Relaxed structures: B2O3

Films of B2O3 with (010) faces were cut to different thicknesses. Each has the bulk's composition, and bare surfaces. The in-plane lattice was held at the bulk's, and all atoms relaxed.

B2O3 (Cmc21), relaxed in PBEsol:
{"group": "Cmc2_1", "cell": {"a": 7.826, "b": 4.624, "c": 4.134}, "sites": [["B", "8b", 0.1651, 0.1588, 0.4988], ["O", "4a", 0, 0.2448, 0.5665], ["O", "8b", 0.2094, 0.1303, 0.1479]]}

The (010) surface of B2O3 (Cmc21), 4.6 Å film, relaxed in PBEsol:
20
Lattice="7.8261 0 0 0 4.1344 0 0 0 16.4193" pbc="T T F"
O 1.599 0.655 6.562
O 6.227 0.655 6.562
O 0 2.458 6.685
B 1.247 1.917 6.85
B 6.58 1.917 6.85
O 3.913 0.274 7.066
B 2.595 0.021 7.384
B 5.231 0.021 7.384
O 2.241 2.697 7.543
O 5.585 2.697 7.543
O 2.241 0.63 8.876
O 5.585 0.63 8.876
B 2.595 2.088 9.035
B 5.231 2.088 9.035
O 3.913 2.342 9.353
B 1.247 3.984 9.569
B 6.58 3.984 9.569
O 0 0.39 9.734
O 1.599 2.722 9.857
O 6.227 2.722 9.857

The (010) surface of B2O3 (Cmc21), 6.9 Å film, relaxed in PBEsol:
30
Lattice="7.8261 0 0 0 4.1344 0 0 0 18.7315" pbc="T T F"
O 1.61 0.649 6.551
O 6.216 0.649 6.551
O 0 2.445 6.61
B 1.228 1.897 6.838
B 6.598 1.897 6.838
O 3.913 0.208 7.032
B 2.589 0.033 7.41
B 5.237 0.033 7.41
O 2.191 2.69 7.59
O 5.635 2.69 7.59
O 2.311 0.622 8.841
O 5.516 0.622 8.841
B 2.612 2.079 8.948
B 5.214 2.079 8.948
O 3.913 2.407 9.31
O 0 0.339 9.422
B 1.301 0.012 9.783
B 6.525 0.012 9.783
O 1.602 2.69 9.891
O 6.224 2.69 9.891
O 1.722 0.623 11.141
O 6.104 0.623 11.141
B 1.324 2.101 11.322
B 6.502 2.101 11.322
O 0 2.275 11.699
B 2.685 3.965 11.894
B 5.141 3.965 11.894
O 3.913 0.377 12.121
O 2.303 2.716 12.18
O 5.523 2.716 12.18

The (010) surface of B2O3 (Cmc21), 9.2 Å film, relaxed in PBEsol:
40
Lattice="7.8261 0 0 0 4.1344 0 0 0 21.0436" pbc="T T F"
O 1.615 0.645 6.548
O 6.211 0.645 6.548
O 0 2.435 6.585
B 1.225 1.891 6.832
B 6.601 1.891 6.832
O 3.913 0.187 7.032
B 2.588 0.026 7.411
B 5.238 0.026 7.411
O 2.172 2.687 7.599
O 5.654 2.687 7.599
O 2.314 0.619 8.841
O 5.512 0.619 8.841
B 2.62 2.069 8.941
B 5.206 2.069 8.941
O 3.913 2.403 9.277
O 0 0.303 9.362
B 1.303 0.019 9.78
B 6.523 0.019 9.78
O 1.629 2.692 9.915
O 6.197 2.692 9.915
O 1.629 0.625 11.128
O 6.197 0.625 11.128
B 1.303 2.086 11.264
B 6.523 2.086 11.264
O 0 2.37 11.681
O 3.913 0.336 11.767
B 2.62 0.002 12.103
B 5.206 0.002 12.103
O 2.314 2.686 12.203
O 5.512 2.686 12.203
O 2.172 0.62 13.445
O 5.654 0.62 13.445
B 2.588 2.094 13.632
B 5.238 2.094 13.632
O 3.913 2.254 14.012
B 1.225 3.958 14.212
B 6.601 3.958 14.212
O 0 0.368 14.459
O 1.615 2.712 14.495
O 6.211 2.712 14.495
